Mg2CoO3 (Immm)

This crystal was built from Mg2NiO3 (Immm) by replacing Ni by Co.

We optimised the atoms and lattice with plane-wave r2SCAN in VASP, keeping the symmetry. We then ran the hybrid HSE06 (VASP) on the result. For comparison we relaxed it with PBEsol (VASP) and the machine-learned potential SevenNet-0.

Computing times, on virtual CPUs of a shared Intel Xeon server
Method | k-points | One run
r2SCAN (VASP) | 7×7×6 | not given
PBEsol (VASP) | 7×7×6 | not given
HSE06 (VASP) | 4×4×4 | not given
SevenNet-0 | n/a | under 1 s on 1 CPU
PBEsol+DMFT (w2dynamics) | 12×12×12 | 12 min on 8 CPUs
One run is the wall time to compute the 12-atom cell from scratch, at fixed geometry with those k-points, plus any analysis of its bands, orbitals and charges, which differs between methods. DMFT's k-points and times are for primitive cells, which can have fewer atoms, and one run covers its bands and all the iterations of its loop.

The density of states is a broadened average over interpolated bands, and can be 20% or more from the value at the Fermi level itself. Bulk Mg2CoO3 was computed with one antiparallel order, which can lower its symmetry. At its relaxed geometry under PBEsol, the parallel order ends about 105 meV per magnetic atom lower, so the moment, gap and stability given are not the ground state's.

The crystal is orthorhombic (Immm). Its 12-atom cell in extended XYZ format, in Å:
12
Lattice="-1.4724 2.1432 4.4248 1.4724 -2.1432 4.4248 2.9447 4.2863 0" pbc="T T T"
O 1.472 0 4.425
O 0 2.143 5.92
O 2.945 2.143 2.929
O 1.472 4.286 4.425
O 2.945 2.143 5.92
O 0 2.143 2.929
Mg 0 0 2.98
Mg 0 0 5.869
Mg 1.472 2.143 7.405
Mg 1.472 2.143 1.444
Co 0 0 0
Co 1.472 2.143 4.425

At 0 K, SevenNet-0 finds it unstable, with imaginary vibration at the zone centre (down to 25i cm⁻¹).

Property | Method and value
Band gap (eV) | r2SCAN gives 1.14, HSE06 gives 4.07, PBEsol gives 0.00
Formation energy (eV/atom) | r2SCAN gives −2.387, PBEsol gives −2.057
Volume per atom (Å³) | r2SCAN gives 9.31, PBEsol gives 9.24, SevenNet-0 gives 9.65
Bulk modulus (GPa) | SevenNet-0 gives 149
Density of states within 0.4 eV of E_F (states/eV per atom) | PBEsol gives 0.70

In r2SCAN the gap is direct; the valence edge is mainly Co d; the conduction edge is mainly Co d. Dynamical mean-field theory (PBEsol+DMFT in w2dynamics; U = 8.1 eV and J = 0.88 eV on Co d; a static U of 8 eV on O p) describes the paramagnet at 600 K. Such results depend on U and J, and a gap is typically 0.6 eV off. The paramagnet is an insulator, whose states are 93% Co d just below the gap and 91% just above. It has a gap of about 4.4 eV and unscreened d moments of up to 2.9 μB.